Computed properties of NbMoCr2Al2C2 (P3m1)

This crystal was derived from NbCrAlC (P63mc; itself made from Nb2AlC by substitution) by making a 1 + 1 superlattice of Nb and Mo (0001) planes (on the ordered crystal's own axes).

Method
We optimised the atoms and lattice with plane-wave LDA in VASP, keeping the symmetry. We then ran r2SCAN (Quantum ESPRESSO) on the result. For comparison we relaxed it with the machine-learned potential PET-OMat-S.

Computing times, on virtual CPUs of a shared server
Method | k-points | One run
LDA (VASP) | 14×14×3 | not given
r2SCAN (Quantum ESPRESSO) | 14×14×3 | 5.1 min on 8 CPUs
PET-OMat-S | n/a | under 1 s on 1 CPU
One run is the wall time to compute the 8-atom cell from scratch, at fixed geometry with those k-points, plus any analysis of its bands, orbitals and charges, which differs between methods.

The density of states is a broadened average over interpolated bands, and can be 20% or more from the value at the Fermi level itself. The properties listed below are for a state with no moment on Cr. The formation energy's elemental references include diamond-cubic C.

Structure
data_NbMoCr2Al2C2
_symmetry_space_group_name_H-M 'P3m1'
_symmetry_Int_Tables_number 156
_cell_length_a 2.928
_cell_length_b 2.928
_cell_length_c 12.995
_cell_angle_alpha 90
_cell_angle_beta 90
_cell_angle_gamma 120
loop_
_atom_site_label
_atom_site_fract_x
_atom_site_fract_y
_atom_site_fract_z
C1 0 0 0.9925
C2 0 0 0.485
Al1 0.3333 0.6667 0.2553
Al2 0.6667 0.3333 0.7634
Cr1 0.3333 0.6667 0.9175
Cr2 0.6667 0.3333 0.4111
Mo1 0.6667 0.3333 0.0877
Nb1 0.3333 0.6667 0.5874

Properties
Formation energy (eV/atom): LDA gives −0.278, PET-OMat-S gives −0.254
Volume per atom (Å³): LDA gives 12.06, PET-OMat-S gives 12.72
Bulk modulus (GPa): PET-OMat-S gives 167
Density of states within 0.4 eV of E_F (states/eV per atom): LDA gives 0.66, r2SCAN gives 0.59

It has no band gap in LDA.

Stability
At 0 K, PET-OMat-S finds no imaginary vibration in a supercell of 32 atoms.